Relaxed structures: TiTaAl4

In TiTaAl4, one Al atom in 24 (site 2 of 4) was replaced by Ga or Cd. All runs used one cell of 36 atoms, in which the atoms and the lattice relaxed.

Ga substituting for Al (site 2 of 4) in TiTaAl4 (Amm2), 1 in 24, relaxed in PBEsol:
{"group": "Imm2", "cell": {"a": 7.927, "b": 11.689, "c": 12.157}, "sites": [["Al", "2a", 0, 0, 0.2485], ["Al", "2a", 0, 0, 0.5778], ["Al", "2a", 0, 0, 0.9254], ["Al", "2b", 0, 0.5, 0.0778], ["Al", "2b", 0, 0.5, 0.4251], ["Al", "4c", 0.2499, 0.5, 0.2488], ["Al", "4d", 0, 0.1661, 0.4249], ["Al", "4d", 0, 0.1664, 0.0781], ["Al", "4d", 0, 0.1664, 0.7482], ["Al", "4d", 0, 0.3325, 0.5773], ["Al", "4d", 0, 0.3327, 0.9257], ["Al", "4d", 0, 0.3333, 0.2485], ["Al", "8e", 0.2498, 0.333, 0.7487], ["Ga", "2b", 0, 0.5, 0.7468], ["Ta", "4c", 0.2485, 0.5, 0.9047], ["Ta", "8e", 0.2496, 0.1667, 0.9053], ["Ti", "4c", 0.249, 0.5, 0.5955], ["Ti", "8e", 0.2498, 0.1666, 0.5949]]}

Cd substituting for Al (site 2 of 4) in TiTaAl4 (Amm2), 1 in 24, relaxed in PBEsol:
{"group": "Imm2", "cell": {"a": 8.001, "b": 11.662, "c": 12.184}, "sites": [["Al", "2a", 0, 0, 0.5781], ["Al", "2a", 0, 0, 0.9245], ["Al", "2b", 0, 0.5, 0.0809], ["Al", "2b", 0, 0.5, 0.4225], ["Al", "2b", 0, 0.5, 0.7479], ["Al", "4c", 0.2499, 0.5, 0.2488], ["Al", "4d", 0, 0.1649, 0.425], ["Al", "4d", 0, 0.1661, 0.7489], ["Al", "4d", 0, 0.1662, 0.0771], ["Al", "4d", 0, 0.3318, 0.9259], ["Al", "4d", 0, 0.3322, 0.2483], ["Al", "4d", 0, 0.3322, 0.5772], ["Al", "8e", 0.2472, 0.3339, 0.749], ["Cd", "2a", 0, 0, 0.2469], ["Ta", "4c", 0.2403, 0.5, 0.91], ["Ta", "8e", 0.2489, 0.3331, 0.4054], ["Ti", "4c", 0.242, 0.5, 0.59], ["Ti", "8e", 0.2499, 0.3333, 0.0948]]}
